Ca3Au2AgIn3 (P-62m)

The starting structure is a calculated one from the Open Quantum Materials Database.

Our DFT code relaxed the cell in r2SCAN, with our DFT code's soft PAW datasets, plane waves to 500 eV, Gaussian smearing of 0.1 eV. That geometry also served for vdW-DF3-opt2 (Quantum ESPRESSO). A copy was also relaxed with PBEsol (our DFT code) and the machine-learned potential PET-OMat-S.

Computing times, on virtual CPUs of a shared AMD EPYC server
Method | k-points | One run
r2SCAN (our DFT code) | 5×5×8 | 67 s on 1 CPU
r2SCAN (VASP) | 5×5×8 | not given
PBEsol (our DFT code) | 5×5×8 | 47 s on 1 CPU
vdW-DF3-opt2 (Quantum ESPRESSO) | 5×5×8 | not given
r2SCAN+SOC (our DFT code) | 5×5×8 | 76 s on 2 CPUs
HSE06 (our DFT code) | 5×5×8 | 59 s on 8 CPUs
PET-OMat-S | n/a | under 1 s on 1 CPU
One run is the wall time to compute the 9-atom cell from scratch, at fixed geometry with those k-points, plus any analysis of its bands, orbitals and charges, which differs between methods.

vdW-DF3-opt2 is a nonlocal van der Waals functional of the third generation, whose exchange and kernel were fitted together to molecular dimers. The density of states is a broadened average over interpolated bands, and can be 20% or more from the value at the Fermi level itself.

The crystal is hexagonal (P-62m). Its primitive cell in POSCAR format:
Ca3Au2AgIn3
1.0
7.9721 0 0
-3.9861 6.9041 0
0 0 3.8755
Ca Ag In Au
3 1 3 2
Direct
0 0.5956 0
0.5956 0 0
0.4044 0.4044 0
0 0 0
0 0.265 0.5
0.265 0 0.5
0.735 0.735 0.5
0.6667 0.3333 0.5
0.3333 0.6667 0.5

At 0 K, PET-OMat-S finds no imaginary vibration in a supercell of 18 atoms.

Property | r2SCAN | PBEsol | PET-OMat-S | vdW-DF3-opt2
Formation energy (eV/atom) | −0.657 | −0.604 | −0.597 | n/a
Volume per atom (Å³) | 23.70 | 23.02 | 24.55 | n/a
Bulk modulus (GPa) | n/a | n/a | 48 | n/a
Density of states at E_F (states/eV per atom) | 0.49 | 0.54 | n/a | 0.55
Highest phonon at Γ (cm⁻¹) | n/a | 184 | 179 | n/a

It has no band gap in r2SCAN. It has none in HSE06 either. With 6×6×11 k-points in place of 5×5×8, r2SCAN gives a density of states at E_F of 0.54 states/eV per atom.